CoAlSb (F-43m)

CoAlSb was built from NiAlP (F-43m) by replacing P by Sb, then replacing Ni by Co.

Method
r2SCAN: meta-GGA DFT (our DFT code), gave the structure
HSE06: hybrid DFT (our DFT code), relaxed for itself
PBEsol: plane-wave DFT (VASP), relaxed for itself

Computing times, on virtual CPUs of a shared AMD EPYC server
Method | k-points | One run
r2SCAN (our DFT code) | 10×10×10 | 16 s on 1 CPU
r2SCAN (VASP) | 10×10×10 | not given
PBEsol (VASP) | 10×10×10 | not given
r2SCAN (our DFT code, second run) | 10×10×10 | 13 s on 1 CPU
HSE06 (our DFT code) | 8×8×8 | 35 s on 2 CPUs
RPA@r2SCAN (VASP) | n/a | not given
PBEsol+DMFT (w2dynamics) | 18×18×18 | not given
One run is the wall time to compute the 3-atom cell from scratch, at fixed geometry with those k-points, plus any analysis of its bands, orbitals and charges, which differs between methods. The RPA's time for a cell covers about twenty starts of its program, on the primitive cell and several k-meshes, which count as one run. DMFT's k-points and times are for primitive cells, which can have fewer atoms, and one run covers its bands and all the iterations of its loop.

The properties listed below are for a state with no moment on Co. HSE06 tends to make a metal's bands too wide and its moments too large, so a GGA is often nearer to measurement. The density of states is a broadened average over interpolated bands, and can be 20% or more from the value at the Fermi level itself.

Structure
data_CoAlSb
_symmetry_space_group_name_H-M 'F-43m'
_symmetry_Int_Tables_number 216
_cell_length_a 5.838
_cell_length_b 5.838
_cell_length_c 5.838
_cell_angle_alpha 90
_cell_angle_beta 90
_cell_angle_gamma 90
loop_
_atom_site_label
_atom_site_fract_x
_atom_site_fract_y
_atom_site_fract_z
Al1 0.25 0.25 0.25
Sb1 0.25 0.25 0.75
Co1 0 0 0

Stability
At 0 K, r2SCAN finds no imaginary vibration at the zone centre. The RPA's numerical error is about 5 meV per atom in a crystal with a clear gap and 15 in one without, or at times three times that, so it doesn't resolve smaller differences. Its formation energies count from magnetic elements whose own energies can be 0.1 to 0.2 eV per atom off. In RPA@r2SCAN (VASP), at the r2SCAN geometry, this crystal's formation energy from the elements is −0.274 eV/atom.

Properties
Property | r2SCAN | HSE06 | PBEsol
Formation energy (eV/atom) | −0.235 | −0.183 | −0.331
Volume per atom (Å³) | 16.58 | 16.32 | 16.45
Bulk modulus (GPa) | n/a | 138 | 133
Density of states at E_F (states/eV per atom) | 0.44 | 0.34 | 0.47
Shear modulus (GPa) | n/a | n/a | 61
Debye temperature from elasticity (K) | n/a | n/a | 386

It has no band gap in r2SCAN. It has none in HSE06 either. The machine-learned potential SevenNet-l3i5 disagrees on the shear modulus, giving 35 GPa. Dynamical mean-field theory (PBEsol+DMFT in w2dynamics; U = 7.3 eV and J = 0.88 eV on Co d; a static U of 2 eV on Sb p) describes the paramagnet at 600 K. Such results depend on U and J, and some true Mott insulators stay metals. The paramagnet is a Fermi liquid. It has a mass enhancement of 1.2 and no large unscreened d moment.